Relaxed structures: In3PAs2

Films of In3PAs2 with (100) faces were cut to different thicknesses. Each has the bulk's composition, and bare surfaces. Indices refer to the conventional cell of the ordered crystal (Imm2). On the cubic axes of the simpler crystal in which P and As aren't told apart, (100) is of the type {110}. The in-plane lattice was held at the bulk's, and all atoms relaxed.

The (100) surface of In3PAs2 (Imm2), 4.3 Å film, relaxed in r2SCAN (VASP):
12
Lattice="12.8147 0 0 0 6.0357 0 0 0 15.1293" pbc="T T F"
As 4.249 3.239 6.176
As 8.565 3.239 6.176
P 0 3.241 6.374
In 6.407 4.324 7.191
In 2.112 4.295 7.269
In 10.702 4.295 7.269
In 0 1.306 7.938
In 4.295 1.277 7.86
In 8.52 1.277 7.86
P 6.407 0.223 8.756
As 2.158 0.222 8.954
As 10.657 0.222 8.954

The (100) surface of In3PAs2 (Imm2), 6.4 Å film, relaxed in r2SCAN (VASP):
18
Lattice="12.8147 0 0 0 6.0357 0 0 0 17.2587" pbc="T T F"
As 4.286 2.989 6.224
As 8.529 2.989 6.224
P 0 3.003 6.322
In 2.103 4.284 6.853
In 10.711 4.284 6.853
In 6.407 4.375 6.873
As 2.141 0.21 8.629
P 6.407 0.212 8.629
As 10.673 0.21 8.629
In 0 1.799 8.629
In 4.321 1.758 8.629
In 8.494 1.758 8.629
In 2.103 4.284 10.405
In 10.711 4.284 10.405
In 6.407 4.375 10.386
P 0 3.003 10.936
As 4.286 2.989 11.034
As 8.529 2.989 11.034

The (100) surface of In3PAs2 (Imm2), 8.5 Å film, relaxed in r2SCAN (VASP):
24
Lattice="12.8147 0 0 0 6.0357 0 0 0 19.388" pbc="T T F"
As 4.279 3.002 6.184
As 8.536 3.002 6.184
P 0 3.005 6.316
In 2.103 4.228 6.977
In 10.712 4.228 6.977
In 6.407 4.297 6.995
In 4.315 1.631 8.458
In 8.5 1.631 8.458
In 0 1.706 8.516
As 2.133 0.143 8.707
P 6.407 0.144 8.686
As 10.682 0.143 8.707
P 0 3.162 10.702
As 4.275 3.161 10.681
As 8.54 3.161 10.681
In 2.092 4.649 10.93
In 10.723 4.649 10.93
In 6.407 4.724 10.872
In 4.304 1.211 12.411
In 8.51 1.211 12.411
In 0 1.279 12.393
P 6.407 6.022 13.072
As 2.129 6.02 13.204
As 10.686 6.02 13.204
